Relaxed structures: Nb3Mo3CuAl

In Nb3Mo3CuAl, every Cu atom was replaced by Ag, Ir or Pt. Each began in the structure of Nb3Mo3CuAl, and the atoms and the lattice relaxed within its symmetry.

Nb3Mo3CuAl (R3), relaxed in LDA (VASP):
{"group": "R3", "cell": {"a": 7.045, "c": 8.604}, "sites": [["Al", "3a", 0, 0, 0.2488], ["Cu", "3a", 0, 0, 0.7508], ["Mo", "9b", 0.004, 0.249, 0.0004], ["Nb", "9b", 0.0029, 0.7463, 0.4997]]}

Nb3Mo3CuAl (R3), relaxed in BEEF-vdW (VASP):
{"group": "R3", "cell": {"a": 7.163, "c": 8.74}, "sites": [["Al", "3a", 0, 0, 0.249], ["Cu", "3a", 0, 0, 0.75], ["Mo", "9b", 0.0053, 0.2506, 0.0007], ["Nb", "9b", 0.0021, 0.7456, 0.4996]]}

Nb3Mo3CuAl (R3), relaxed in r2SCAN+SOC (our DFT code):
{"group": "R3", "cell": {"a": 7.123, "c": 8.681}, "sites": [["Al", "3a", 0, 0, 0.249], ["Cu", "3a", 0, 0, 0.7504], ["Mo", "9b", 0.0052, 0.2503, 0.0003], ["Nb", "9b", 0.0023, 0.7451, 0.4999]]}

Nb3Mo3AgAl (R3), relaxed in BEEF-vdW (VASP):
{"group": "R3", "cell": {"a": 7.259, "c": 8.845}, "sites": [["Ag", "3a", 0, 0, 0.749], ["Al", "3a", 0, 0, 0.2492], ["Mo", "9b", 0.0084, 0.252, 0.0022], ["Nb", "9b", 0.0783, 0.668, 0.1651]]}

Nb3Mo3AgAl (R3), relaxed in r2SCAN+SOC (our DFT code):
{"group": "R3", "cell": {"a": 7.217, "c": 8.784}, "sites": [["Ag", "3a", 0, 0, 0.7491], ["Al", "3a", 0, 0, 0.2493], ["Mo", "9b", 0.0082, 0.2516, 0.0019], ["Nb", "9b", 0.0774, 0.6678, 0.1653]]}

Nb3Mo3IrAl (R3), relaxed in PBEsol (our DFT code):
{"group": "R3", "cell": {"a": 7.117, "c": 8.684}, "sites": [["Al", "3a", 0, 0, 0.2473], ["Ir", "3a", 0, 0, 0.7493], ["Mo", "9b", 0.0048, 0.2511, 0.9993], ["Nb", "9b", 0.0024, 0.748, 0.5018]]}

Nb3Mo3IrAl (R3), relaxed in LDA (VASP):
{"group": "R3", "cell": {"a": 7.098, "c": 8.654}, "sites": [["Al", "3a", 0, 0, 0.2471], ["Ir", "3a", 0, 0, 0.7502], ["Mo", "9b", 0.0045, 0.251, 0.9991], ["Nb", "9b", 0.0016, 0.7476, 0.5018]]}

Nb3Mo3IrAl (R3), relaxed in BEEF-vdW (VASP):
{"group": "R3", "cell": {"a": 7.198, "c": 8.786}, "sites": [["Al", "3a", 0, 0, 0.2476], ["Ir", "3a", 0, 0, 0.7483], ["Mo", "9b", 0.0057, 0.2515, 0.9996], ["Nb", "9b", 0.0023, 0.7476, 0.5018]]}

Nb3Mo3IrAl (R3), relaxed in r2SCAN+SOC (our DFT code):
{"group": "R3", "cell": {"a": 7.161, "c": 8.747}, "sites": [["Al", "3a", 0, 0, 0.2474], ["Ir", "3a", 0, 0, 0.7481], ["Mo", "9b", 0.0056, 0.251, 0.9997], ["Nb", "9b", 0.0028, 0.7476, 0.5018]]}

Nb3Mo3IrAl (R3), relaxed in HSE06 (our DFT code):
{"group": "R3", "cell": {"a": 7.128, "c": 8.714}, "sites": [["Al", "3a", 0, 0, 0.2473], ["Ir", "3a", 0, 0, 0.7465], ["Mo", "9b", 0.0073, 0.2514, 0.9999], ["Nb", "9b", 0.0033, 0.7469, 0.5021]]}

Nb3Mo3PtAl (R3), relaxed in BEEF-vdW (VASP):
{"group": "R3", "cell": {"a": 7.22, "c": 8.796}, "sites": [["Al", "3a", 0, 0, 0.2481], ["Mo", "9b", 0.0076, 0.2526, 0.9999], ["Nb", "9b", 0.0012, 0.7454, 0.5012], ["Pt", "3a", 0, 0, 0.7486]]}

Nb3Mo3PtAl (R3), relaxed in r2SCAN+SOC (our DFT code):
{"group": "R3", "cell": {"a": 7.183, "c": 8.742}, "sites": [["Al", "3a", 0, 0, 0.2478], ["Mo", "9b", 0.0078, 0.2527, 0.9994], ["Nb", "9b", 0.0013, 0.7448, 0.5018], ["Pt", "3a", 0, 0, 0.7484]]}
